Relaxed structures: Ba2ZrSnO6

In Ba2ZrSnO6, every Zr atom was replaced by Hf or Pb. Each began in the structure of Ba2ZrSnO6, and the atoms and the lattice relaxed within its symmetry.

Ba2PbSnO6 (P4/mmm), unstable to distortion according to a learned potential, relaxed in PBE (VASP):
{"group": "P4/mmm", "cell": {"a": 4.274, "c": 8.562}, "sites": [["Ba", "2h", 0.5, 0.5, 0.2442], ["O", "2e", 0, 0.5, 0.5], ["O", "2f", 0, 0.5, 0], ["O", "2g", 0, 0, 0.2407], ["Pb", "1b", 0, 0, 0.5], ["Sn", "1a", 0, 0, 0]]}
